Sr4CuCoN4 (C2/m)

The starting structure is that of Sr2NiN2 (I4mm), with Ni replaced by equal parts of Co and Cu in one ordered arrangement.

Structure relaxed by r2SCAN in the program VASP. Relaxed separately: PBEsol (Quantum ESPRESSO) and the machine-learned potential MACE-MPA-0.

Computing times, on virtual CPUs of a shared server
Method | k-points | One run
r2SCAN (VASP) | 8×8×4 | not given
r2SCAN (GPAW) | 8×8×4 | 21 min on 8 CPUs
PBEsol (Quantum ESPRESSO) | 8×8×4 | not given
MACE-MPA-0 | n/a | under 1 s on 1 CPU
One run is the wall time to compute the 10-atom cell from scratch, at fixed geometry with those k-points, plus any analysis of its bands, orbitals and charges, which differs between methods.

The properties listed below are for a state with no moment on Co.

The crystal is monoclinic (C2/m). Its primitive cell in JSON:
{"lattice_angstrom": [[6.5566, -1.9167, 0.0072], [6.5566, 1.9167, 0.0072], [-2.275, 0.0, 7.2565]], "species": ["N", "N", "N", "N", "Co", "Cu", "Sr", "Sr", "Sr", "Sr"], "fractional": [[0.8586, 0.8586, 0.4248], [0.1388, 0.1388, 0.0646], [0.8723, 0.8723, 0.9409], [0.1525, 0.1525, 0.5807], [0.0055, 0.0055, 0.0028], [0.0055, 0.0055, 0.5028], [0.3586, 0.3586, 0.1879], [0.656, 0.656, 0.3375], [0.3551, 0.3551, 0.668], [0.6525, 0.6525, 0.8176]]}

Sr has 5 N at 2.54 to 2.78 Å.

At 0 K, MACE-MPA-0 finds no imaginary vibration in a supercell of 80 atoms.

Property | r2SCAN | PBEsol | MACE-MPA-0
Band gap (eV) | 0.13 | 0.07 | n/a
Formation energy (eV/atom) | −0.632 | −0.584 | −0.545
Volume per atom (Å³) | 18.25 | 17.64 | 18.20
Bulk modulus (GPa) | n/a | n/a | 62

In GPAW, r2SCAN gives a formation energy of −0.578 eV/atom.